Crystal record: Pt2Fe5Pd (Imm2)

Pt2Fe5Pd was modelled from Mn2Fe5Ni (Imm2; itself made from MnFe3 by substitution) by replacing Ni by Pd, then replacing Mn by Pt.

Our DFT code relaxed the cell in PBEsol, with our DFT code's soft PAW datasets, plane waves to 420 eV, Gaussian smearing of 0.1 eV. That geometry also served for the hybrid HSE06 (our DFT code). A copy was also relaxed with the machine-learned potential SevenNet-0.

Computing times, on virtual CPUs of a shared AMD EPYC server
Method | k-points | One run
PBEsol (our DFT code) | 14×14×14 | 4.2 min on 12 CPUs
r2SCAN (VASP) | 14×14×14 | not given
HSE06 (our DFT code) | 11×11×11 | 4.6 min on 16 CPUs
HISS (our DFT code) | 11×11×11 | 5.2 min on 16 CPUs
SevenNet-0 | n/a | under 1 s on 1 CPU
PBEsol+DMFT (w2dynamics) | 14×14×14 | not given
One run is the wall time to compute the 8-atom cell from scratch, at fixed geometry with those k-points, plus any analysis of its bands, orbitals and charges, which differs between methods. DMFT's k-points and times are for primitive cells, which can have fewer atoms, and one run covers its bands and all the iterations of its loop.

HSE06 tends to make a metal's bands too wide and its moments too large, so a GGA is often nearer to measurement. The density of states is a broadened average over interpolated bands, and can be 20% or more from the value at the Fermi level itself. Bulk Pt2Fe5Pd was computed with parallel spins. At its relaxed geometry under PBEsol, the lower of two antiparallel starts ends within 15 meV per magnetic atom, so the true order is left open.

The crystal is orthorhombic (Imm2). Its primitive cell in extended XYZ format, in Å:
8
Lattice="-2.6532 0 0 0 0 -4.5908 1.3266 -8.5447 -2.2954" pbc="T T T"
Pt 0 -4.285 -1.544
Pt -1.327 -4.26 -3.839
Fe 0 0 -1.471
Fe -1.327 -2.081 -0.827
Fe 0 -6.464 -3.123
Fe 0 -2.102 -3.041
Fe -1.327 -6.443 -5.336
Pd -1.327 0 -3.774

Property | PBEsol | HSE06 | SevenNet-0
Formation energy (eV/atom) | 0.048 | n/a | −0.070
Spin moment per atom (μB) | 1.81 | 2.06 | n/a
Volume per atom (Å³) | 13.01 | n/a | 13.68
Bulk modulus (GPa) | n/a | n/a | 208
Density of states at E_F (states/eV per atom) | 1.02 | 0.39 | n/a

It has no band gap in PBEsol, and the states at the Fermi level are mainly Fe d. It has none in HSE06 or HISS either. Dynamical mean-field theory (PBEsol+DMFT in w2dynamics; U = 6.6 eV and J = 0.82 eV on Fe d; U = 5.1 eV and J = 0.7 eV on Pd d) describes the paramagnet at 600 K. Such results depend on U and J. The paramagnet is a bad metal, in which d electrons of Fe scatter too strongly to form quasiparticles, so it has no mass enhancement. It has unscreened d moments of up to 2.4 μB.

At 0 K, SevenNet-0 finds no imaginary vibration in a supercell of 64 atoms. In PBEsol it is unstable against its elements.